Relaxed structures: Sr3Zr3In2C2

In Sr3Zr3In2C2, every Sr atom was replaced by Na, Ca, Ba or La. Each began in the structure of Sr3Zr3In2C2, and the atoms and the lattice relaxed within its symmetry.

Sr3Zr3In2C2 (P-4m2), unstable to distortion according to a learned potential, relaxed in rev-vdW-DF2 (CP2K):
{"group": "P-4m2", "cell": {"a": 4.871, "c": 10.065}, "sites": [["C", "2f", 0.5, 0.5, 0.2181], ["In", "1a", 0, 0, 0], ["In", "1d", 0, 0, 0.5], ["Sr", "1c", 0.5, 0.5, 0.5], ["Sr", "2g", 0, 0.5, 0.2614], ["Zr", "1b", 0.5, 0.5, 0], ["Zr", "2g", 0, 0.5, 0.7788]]}

Na3Zr3In2C2 (P-4m2), relaxed in PBEsol (VASP):
{"group": "P-4m2", "cell": {"a": 4.492, "c": 9.651}, "sites": [["C", "2f", 0.5, 0.5, 0.2219], ["In", "1a", 0, 0, 0], ["In", "1d", 0, 0, 0.5], ["Na", "1c", 0.5, 0.5, 0.5], ["Na", "2g", 0, 0.5, 0.2679], ["Zr", "1b", 0.5, 0.5, 0], ["Zr", "2g", 0, 0.5, 0.7489]]}

Ca3Zr3In2C2 (P-4m2), relaxed in PBEsol (VASP):
{"group": "P-4m2", "cell": {"a": 4.685, "c": 9.522}, "sites": [["C", "2f", 0.5, 0.5, 0.2305], ["Ca", "1c", 0.5, 0.5, 0.5], ["Ca", "2g", 0, 0.5, 0.2555], ["In", "1a", 0, 0, 0], ["In", "1d", 0, 0, 0.5], ["Zr", "1b", 0.5, 0.5, 0], ["Zr", "2g", 0, 0.5, 0.7604]]}

Ba3Zr3In2C2 (P-4m2), unstable to distortion according to a learned potential, relaxed in PBEsol (VASP):
{"group": "P-4m2", "cell": {"a": 4.844, "c": 10.524}, "sites": [["Ba", "1c", 0.5, 0.5, 0.5], ["Ba", "2g", 0, 0.5, 0.2768], ["C", "2f", 0.5, 0.5, 0.2053], ["In", "1a", 0, 0, 0], ["In", "1d", 0, 0, 0.5], ["Zr", "1b", 0.5, 0.5, 0], ["Zr", "2g", 0, 0.5, 0.7946]]}

Ba3Zr3In2C2 (P-4m2), unstable to distortion according to a learned potential, relaxed in rev-vdW-DF2 (CP2K):
{"group": "P-4m2", "cell": {"a": 4.929, "c": 10.861}, "sites": [["Ba", "1c", 0.5, 0.5, 0.5], ["Ba", "2g", 0, 0.5, 0.2746], ["C", "2f", 0.5, 0.5, 0.1997], ["In", "1a", 0, 0, 0], ["In", "1d", 0, 0, 0.5], ["Zr", "1b", 0.5, 0.5, 0], ["Zr", "2g", 0, 0.5, 0.8]]}

La3Zr3In2C2 (P-4m2), relaxed in PBEsol (VASP):
{"group": "P-4m2", "cell": {"a": 4.804, "c": 9.739}, "sites": [["C", "2f", 0.5, 0.5, 0.2253], ["In", "1a", 0, 0, 0], ["In", "1d", 0, 0, 0.5], ["La", "1c", 0.5, 0.5, 0.5], ["La", "2g", 0, 0.5, 0.2597], ["Zr", "1b", 0.5, 0.5, 0], ["Zr", "2g", 0, 0.5, 0.7703]]}

La3Zr3In2C2 (P-4m2), held on the lattice of Sr3Zr3In2C2, relaxed in r2SCAN (VASP):
{"group": "P-4m2", "cell": {"a": 4.876, "c": 10.047}, "sites": [["C", "2f", 0.5, 0.5, 0.2221], ["In", "1a", 0, 0, 0], ["In", "1d", 0, 0, 0.5], ["La", "1c", 0.5, 0.5, 0.5], ["La", "2g", 0, 0.5, 0.256], ["Zr", "1b", 0.5, 0.5, 0], ["Zr", "2g", 0, 0.5, 0.7737]]}

La3Zr3In2C2 (P-4m2), held on the lattice of Sr3Zr3In2C2, relaxed in PBEsol (VASP):
{"group": "P-4m2", "cell": {"a": 4.814, "c": 9.958}, "sites": [["C", "2f", 0.5, 0.5, 0.2227], ["In", "1a", 0, 0, 0], ["In", "1d", 0, 0, 0.5], ["La", "1c", 0.5, 0.5, 0.5], ["La", "2g", 0, 0.5, 0.2584], ["Zr", "1b", 0.5, 0.5, 0], ["Zr", "2g", 0, 0.5, 0.7724]]}
